Relaxed structures: Al2PAs

In Al2PAs, one As atom in 8 (site 4 of 4) was replaced by Si, S or Sb. All runs used one cell of 32 atoms, in which the atoms and the lattice relaxed.

Al2PAs (P1), relaxed in r2SCAN (VASP):
32
Lattice="-1.7357 3.9331 6.5885 1.7357 3.9331 -6.5884 -13.3668 1.9666 0.0007" pbc="T T T"
P -1.225 3.933 -5.025
Al 1.086 3.933 -4.41
P -4.887 3.933 -3.655
As -8.251 5.9 -3.347
Al -2.584 3.933 -3.082
Al -5.878 5.9 -2.724
As -11.992 5.9 -1.99
As -2.104 1.966 -1.724
As -2.104 5.899 -1.724
Al -9.624 5.9 -1.324
Al 0.263 1.967 -1.105
Al 0.263 5.9 -1.105
P -5.773 1.967 -0.329
P -5.773 5.9 -0.329
P -9.144 3.933 -0.061
P -9.144 7.867 -0.061
Al -3.474 1.966 0.31
Al -3.474 5.899 0.31
Al -6.832 3.933 0.549
Al -6.832 7.866 0.549
As -12.883 3.933 1.308
As -12.883 7.866 1.308
P -2.961 3.933 1.564
Al -10.491 3.933 1.895
Al -10.491 7.866 1.895
Al -0.65 3.933 2.179
P -6.622 3.933 2.933
As -9.987 5.9 3.241
Al -4.32 3.933 3.506
Al -7.614 5.9 3.864
As -13.728 5.9 4.598
Al -11.36 5.9 5.265

Al2PAs (started in P1), relaxed in PBEsol (VASP) (doubtful: it relaxed to a cell whose proportions differ from the given one's by over 8%):
{"group": "Cm", "cell": {"a": 26.719, "b": 3.935, "c": 6.816, "beta": 104.78}, "sites": [["Al", "2a", 0.1264, 0.5, 0.2876], ["Al", "2a", 0.127, 0, 0.7993], ["Al", "2a", 0.2498, 0.5, 0.0832], ["Al", "2a", 0.2536, 0, 0.5868], ["Al", "2a", 0.3729, 0.5, 0.5316], ["Al", "2a", 0.373, 0, 0.0475], ["Al", "2a", 0.497, 0.5, 0.3305], ["Al", "2a", 0.4989, 0, 0.8322], ["As", "2a", 0.031, 0.5, 0.1986], ["As", "2a", 0.0318, 0, 0.6977], ["As", "2a", 0.1586, 0, 0.4922], ["As", "2a", 0.4041, 0, 0.7384], ["P", "2a", 0.1573, 0.5, 0.9905], ["P", "2a", 0.2807, 0, 0.9502], ["P", "2a", 0.2811, 0.5, 0.4447], ["P", "2a", 0.4046, 0.5, 0.237]]}

Si substituting for As (site 4 of 4) in Al2PAs (P1), 1 in 8, spin-polarized, relaxed in r2SCAN (VASP):
32
Lattice="-1.7319 3.9283 6.5815 1.7297 3.9102 -6.5713 -13.4444 1.9633 -0.027" pbc="T T T"
P -1.262 3.91 -5.031
Al 1.032 3.904 -4.387
P -4.913 3.916 -3.654
As -8.285 5.874 -3.345
Al -2.611 3.915 -3.081
Al -5.915 5.877 -2.731
Si -12.014 5.891 -2.004
As -2.129 1.948 -1.722
As -2.137 5.883 -1.716
Al -9.685 5.883 -1.329
Al 0.232 1.974 -1.121
Al 0.225 5.855 -1.105
P -5.803 1.966 -0.342
P -5.814 5.88 -0.335
P -9.18 3.916 -0.068
P -9.174 7.845 -0.06
Al -3.509 1.965 0.3
Al -3.519 5.876 0.305
Al -6.875 3.918 0.539
Al -6.867 7.847 0.549
As -12.942 3.921 1.284
As -12.943 7.851 1.289
P -2.97 3.921 1.56
Al -10.535 3.918 1.876
Al -10.537 7.851 1.88
Al -0.654 3.922 2.177
P -6.65 3.93 2.917
As -10.035 5.884 3.224
Al -4.351 3.926 3.487
Al -7.656 5.888 3.847
As -13.786 5.887 4.573
Al -11.404 5.888 5.25

Si substituting for As (site 4 of 4) in Al2PAs (P1), 1 in 8, spin-polarized, relaxed in PBEsol (VASP) (doubtful: it relaxed to a cell whose proportions differ from the given one's by over 8%):
32
Lattice="-1.7317 3.9281 6.5815 1.7294 3.9093 -6.5708 -13.443 1.9634 -0.027" pbc="T T T"
P -1.264 3.908 -5.034
Al 1.025 3.903 -4.383
P -4.912 3.915 -3.655
As -8.278 5.872 -3.341
Al -2.611 3.914 -3.084
Al -5.905 5.876 -2.728
Si -12.007 5.893 -2.005
As -2.132 1.946 -1.721
As -2.142 5.882 -1.715
Al -9.681 5.882 -1.326
Al 0.232 1.984 -1.124
Al 0.223 5.851 -1.11
P -5.806 1.967 -0.341
P -5.818 5.879 -0.334
P -9.181 3.915 -0.069
P -9.173 7.843 -0.06
Al -3.513 1.966 0.303
Al -3.525 5.873 0.308
Al -6.878 3.917 0.539
Al -6.868 7.847 0.549
As -12.939 3.916 1.284
As -12.94 7.853 1.288
P -2.968 3.92 1.558
Al -10.533 3.916 1.876
Al -10.534 7.85 1.88
Al -0.654 3.92 2.176
P -6.65 3.931 2.914
As -10.03 5.883 3.226
Al -4.351 3.926 3.482
Al -7.648 5.888 3.849
As -13.785 5.89 4.576
Al -11.403 5.887 5.251

S substituting for As (site 4 of 4) in Al2PAs (P1), 1 in 8, relaxed in r2SCAN (VASP):
32
Lattice="-1.7351 3.9362 6.6028 1.7297 3.9116 -6.5896 -13.2824 1.971 0.0199" pbc="T T T"
P -1.204 3.912 -5.009
Al 1.088 3.91 -4.428
P -4.872 3.932 -3.658
As -8.238 5.883 -3.328
Al -2.582 3.921 -3.09
Al -5.85 5.888 -2.704
S -11.929 5.896 -1.968
As -2.079 1.969 -1.726
As -2.077 5.868 -1.718
Al -9.566 5.89 -1.289
Al 0.264 1.946 -1.094
Al 0.265 5.895 -1.085
P -5.742 1.969 -0.322
P -5.74 5.896 -0.317
P -9.113 3.932 -0.046
P -9.117 7.848 -0.043
Al -3.449 1.962 0.319
Al -3.448 5.89 0.326
Al -6.785 3.934 0.565
Al -6.791 7.852 0.566
As -12.798 3.953 1.338
As -12.798 7.842 1.345
P -2.962 3.924 1.571
Al -10.416 3.947 1.923
Al -10.415 7.846 1.929
Al -0.681 3.926 2.185
P -6.591 3.933 2.947
As -9.917 5.895 3.274
Al -4.294 3.931 3.519
Al -7.549 5.897 3.894
As -13.631 5.906 4.614
Al -11.272 5.905 5.294

S substituting for As (site 4 of 4) in Al2PAs (P1), 1 in 8, relaxed in PBEsol (VASP) (doubtful: it relaxed to a cell whose proportions differ from the given one's by over 8%):
32
Lattice="-1.7345 3.9341 6.5975 1.7319 3.9211 -6.5905 -13.2712 1.9683 0.0227" pbc="T T T"
P -1.201 3.92 -5.01
Al 1.091 3.922 -4.426
P -4.874 3.937 -3.663
As -8.225 5.889 -3.327
Al -2.585 3.926 -3.098
Al -5.835 5.895 -2.702
S -11.92 5.897 -1.969
As -2.087 1.974 -1.727
As -2.08 5.872 -1.721
Al -9.562 5.891 -1.292
Al 0.263 1.953 -1.099
Al 0.269 5.903 -1.096
P -5.743 1.967 -0.317
P -5.735 5.898 -0.317
P -9.104 3.933 -0.047
P -9.11 7.85 -0.048
Al -3.45 1.961 0.324
Al -3.445 5.894 0.328
Al -6.778 3.937 0.564
Al -6.787 7.853 0.558
As -12.784 3.956 1.341
As -12.781 7.844 1.344
P -2.964 3.926 1.565
Al -10.4 3.947 1.924
Al -10.397 7.845 1.929
Al -0.686 3.932 2.178
P -6.587 3.929 2.943
As -9.896 5.894 3.276
Al -4.29 3.929 3.514
Al -7.525 5.896 3.894
As -13.613 5.906 4.61
Al -11.254 5.901 5.295

Sb substituting for As (site 4 of 4) in Al2PAs (P1), 1 in 8, relaxed in r2SCAN (VASP):
32
Lattice="-1.744 3.9549 6.6254 1.7439 3.9547 -6.6252 -13.4433 1.9775 -0.0027" pbc="T T T"
P -1.266 3.954 -5.082
Al 1.06 3.954 -4.545
P -4.892 3.949 -3.667
As -8.258 5.93 -3.38
Al -2.579 3.951 -3.094
Al -5.889 5.929 -2.749
Sb -12.035 5.935 -2
As -2.142 1.963 -1.734
As -2.154 5.946 -1.737
Al -9.526 5.934 -1.289
Al 0.209 1.889 -1.075
Al 0.198 6.02 -1.077
P -5.809 1.981 -0.339
P -5.825 5.929 -0.336
P -9.171 3.934 -0.043
P -9.162 7.931 -0.038
Al -3.513 1.982 0.303
Al -3.524 5.928 0.304
Al -6.863 3.944 0.56
Al -6.851 7.921 0.568
As -12.957 3.958 1.317
As -12.959 7.907 1.314
P -2.989 3.956 1.568
Al -10.548 3.95 1.905
Al -10.55 7.913 1.903
Al -0.667 3.955 2.185
P -6.663 3.961 2.947
As -10.052 5.933 3.253
Al -4.363 3.958 3.517
Al -7.663 5.936 3.88
As -13.801 5.93 4.614
Al -11.42 5.931 5.296

Sb substituting for As (site 4 of 4) in Al2PAs (P1), 1 in 8, relaxed in PBEsol (VASP) (doubtful: it relaxed to a cell whose proportions differ from the given one's by over 8%):
32
Lattice="-1.7443 3.9559 6.6269 1.7442 3.9556 -6.6267 -13.4316 1.978 0.001" pbc="T T T"
P -1.268 3.954 -5.087
Al 1.056 3.955 -4.547
P -4.885 3.949 -3.667
As -8.243 5.931 -3.378
Al -2.573 3.952 -3.096
Al -5.871 5.93 -2.745
Sb -12.02 5.937 -1.998
As -2.144 1.963 -1.733
As -2.16 5.948 -1.737
Al -9.511 5.936 -1.284
Al 0.21 1.89 -1.075
Al 0.197 6.022 -1.077
P -5.808 1.982 -0.337
P -5.829 5.93 -0.334
P -9.167 3.933 -0.041
P -9.154 7.934 -0.035
Al -3.514 1.983 0.306
Al -3.529 5.928 0.307
Al -6.861 3.944 0.562
Al -6.844 7.924 0.571
As -12.946 3.959 1.323
As -12.947 7.908 1.32
P -2.989 3.957 1.566
Al -10.537 3.951 1.909
Al -10.538 7.916 1.906
Al -0.671 3.957 2.184
P -6.66 3.963 2.948
As -10.04 5.935 3.258
Al -4.359 3.96 3.514
Al -7.65 5.938 3.885
As -13.788 5.931 4.616
Al -11.409 5.931 5.301
